PbMgAsO4F (C2/c)

PbMgAsO4F was built from CaMgAsO4F (Cc) by replacing Ca by Pb.

We optimised the atoms and lattice with plane-wave HSE06 in VASP, keeping the symmetry. For comparison we relaxed it with r2SCAN (VASP) and the machine-learned potential SevenNet-0.

Computing times, on virtual CPUs of a shared Intel Xeon server
Method | k-points | One run
HSE06 (VASP) | 3×3×2 | 5.8 min on 16 CPUs
r2SCAN (VASP) | 5×5×4 | 3.6 min on 8 CPUs
mTASK (VASP) | 5×5×4 | 5.2 min on 4 CPUs
mBJ (VASP) | 5×5×4 | 4.6 min on 2 CPUs
B3LYP (VASP) | 3×3×2 | 2.5 min on 16 CPUs
HSE06+BSE (VASP) | 5×5×4 | 26 min on 16 CPUs
SevenNet-0 | n/a | under 1 s on 1 CPU
One run is the wall time to compute the 16-atom cell from scratch, at fixed geometry with those k-points, plus any analysis of its bands, orbitals and charges, which differs between methods. Semilocal runs correct the energies, forces and stresses of HSE06 (VASP) for a coarse k-mesh, and a single run's time leaves them out. The time of a method with +BSE in its name includes its semilocal bands and screening, but not the run whose gap it borrows.

Spin-orbit coupling is left out of the properties listed below, though the crystal holds Pb. The HSE06 k-mesh is coarse, which can put its gap about 0.05 eV off.

Property | Method and value
Band gap (eV) | HSE06 gives 4.75, r2SCAN gives 3.90
Formation energy (eV/atom) | HSE06 gives −2.027, r2SCAN gives −2.172, SevenNet-0 gives −1.962
Volume per atom (Å³) | HSE06 gives 13.41, r2SCAN gives 13.27, SevenNet-0 gives 13.95
Bulk modulus (GPa) | SevenNet-0 gives 78
Harmonic-mean electron mass (m_e) | HSE06 gives 0.934, r2SCAN gives 0.972
Harmonic-mean hole mass (m_e) | HSE06 gives 1.87, r2SCAN gives 1.85

In HSE06 the gap is indirect; the valence edge is mainly O p and Pb s. Excitons were added by the Bethe-Salpeter equation (HSE06+BSE, in VASP), on PBEsol bands moved rigidly to the gap of HSE06. In tests, such excitons' binding energies lay up to 35% above those of published calculations. The ions are held still. In a polar crystal their screening weakens the real binding, at times severalfold if it is well under 1 eV. The equation's k-mesh and limited bands can put its refractive index 5% off, or 10% near the absorption edge. HSE06's gap is often 1 to 3 eV too narrow in a wide-gap crystal, and about 1 eV in a thin film, which puts the excitons too low by as much, and an index up to 15% too high. In HSE06+BSE, the lowest direct exciton's binding energy is 0.73 eV and the mean refractive index at 589 nm is 2.07. The binding energy counts from the smallest direct gap, and that exciton is dark or weak.

At 0 K, SevenNet-0 finds no imaginary vibration in a supercell of 64 atoms.

{"space_group": "C2/c (No. 15)", "abc_angstrom": [6.937, 9.265, 7.272], "angles": [90, 113.34, 90], "sites": [["O", "8f", 0.1006, 0.2105, 0.616], ["O", "8f", 0.3165, 0.075, 0.0874], ["F", "4e", 0, 0.0668, 0.25], ["Mg", "4a", 0, 0, 0], ["Pb", "4e", 0, 0.3335, 0.25], ["As", "4e", 0, 0.6854, 0.25]]}

Mg has 2 F at 1.92 and 4 O at 2.13 to 2.15 Å; As has 4 O at 1.69 to 1.70 Å; Pb has 1 F at 2.47 and 6 O at 2.58 to 2.72 Å.